Relaxed structures: Ag9Cu

Films of Ag9Cu were cut with (110) or (101) faces. Each has the bulk's composition, and bare surfaces. Indices refer to the conventional cell of the ordered crystal (P4/m). On the cubic axes of the simpler crystal in which Cu and Ag aren't told apart, (110) is of the type {210} and (101) is of the type {531}. The in-plane lattice was held at the bulk's, and all atoms relaxed.

The (110) surface of Ag9Cu (P4/m), 9.0 Å film, relaxed in r2SCAN:
20
Lattice="4.0408 0 0 0 9.0999 0 0 0 21.1936" pbc="T T F"
Ag 0 0.917 6.569
Ag 2.02 5.385 6.685
Ag 2.02 2.747 7.384
Ag 0 7.212 7.389
Ag 2.02 9.063 8.239
Cu 0 4.532 8.304
Ag 0 1.882 9.211
Ag 2.02 6.363 9.241
Ag 2.02 3.664 10.099
Ag 0 8.23 10.168
Ag 0 5.42 11.026
Ag 2.02 0.886 11.095
Ag 0 2.668 11.983
Ag 2.02 7.287 11.952
Cu 0 0.017 12.89
Ag 2.02 4.587 12.954
Ag 2.02 1.803 13.81
Ag 0 6.437 13.804
Ag 2.02 8.264 14.508
Ag 0 3.633 14.624

The (110) surface of Ag9Cu (P4/m), 9.0 Å film, relaxed in PBEsol:
20
Lattice="3.9848 0 0 0 9.0057 0 0 0 21.1936" pbc="T T F"
Ag 0 0.913 6.612
Ag 1.992 5.338 6.721
Ag 1.992 2.727 7.426
Ag 0 7.152 7.426
Cu 0 4.49 8.339
Ag 1.992 8.977 8.275
Ag 0 1.857 9.229
Ag 1.992 6.298 9.255
Ag 1.992 3.625 10.112
Ag 0 8.14 10.169
Ag 0 5.368 11.024
Ag 1.992 0.878 11.082
Ag 1.992 7.21 11.938
Ag 0 2.646 11.964
Cu 0 0.013 12.855
Ag 1.992 4.532 12.918
Ag 1.992 1.776 13.767
Ag 0 6.357 13.767
Ag 1.992 8.17 14.472
Ag 0 3.59 14.581

The (101) surface of Ag9Cu (P4/m), 10.1 Å film, relaxed in r2SCAN:
30
Lattice="6.4346 0 0 0 7.598 0 0 0 22.4501" pbc="T T F"
Ag 5.173 3.584 6.602
Ag 1.841 7.098 6.574
Ag 5.811 0.707 7.123
Ag 2.498 4.459 7.144
Ag 3.219 1.751 7.706
Cu 0.049 5.574 7.914
Ag 3.975 6.596 8.351
Ag 0.649 2.87 8.478
Ag 1.297 0.119 9.166
Ag 4.537 3.941 9.217
Ag 5.147 1.236 9.863
Ag 1.906 5.001 9.873
Ag 2.526 2.306 10.533
Ag 5.802 6.067 10.538
Cu 0 3.371 11.225
Ag 3.217 7.17 11.225
Ag 0.632 0.674 11.912
Ag 3.909 4.436 11.917
Ag 4.529 1.74 12.577
Ag 1.288 5.505 12.587
Ag 1.898 2.8 13.233
Ag 5.138 6.622 13.284
Ag 5.786 3.871 13.972
Ag 2.46 0.145 14.099
Cu 6.385 1.167 14.537
Ag 3.215 4.99 14.744
Ag 3.937 2.282 15.306
Ag 0.624 6.034 15.328
Ag 1.262 3.157 15.848
Ag 4.594 7.241 15.876

The (101) surface of Ag9Cu (P4/m), 10.1 Å film, relaxed in PBEsol:
30
Lattice="6.368 0 0 0 7.5119 0 0 0 22.4501" pbc="T T F"
Ag 5.113 3.525 6.645
Ag 1.823 7.025 6.62
Ag 5.745 0.696 7.174
Ag 2.473 4.411 7.192
Ag 3.18 1.733 7.758
Cu 0.038 5.511 7.947
Ag 3.917 6.527 8.4
Ag 0.637 2.837 8.512
Ag 1.279 0.119 9.19
Ag 4.481 3.896 9.234
Ag 5.092 1.221 9.879
Ag 1.886 4.944 9.886
Ag 2.502 2.279 10.543
Ag 5.741 6 10.547
Cu 0 3.332 11.225
Ag 3.184 7.088 11.225
Ag 0.627 0.665 11.903
Ag 3.866 4.386 11.907
Ag 4.482 1.72 12.564
Ag 1.276 5.444 12.571
Ag 1.887 2.769 13.217
Ag 5.089 6.546 13.26
Ag 5.731 3.828 13.939
Ag 2.451 0.138 14.05
Cu 6.33 1.154 14.503
Ag 3.188 4.932 14.692
Ag 3.895 2.254 15.258
Ag 0.623 5.969 15.276
Ag 1.255 3.14 15.805
Ag 4.545 7.152 15.83
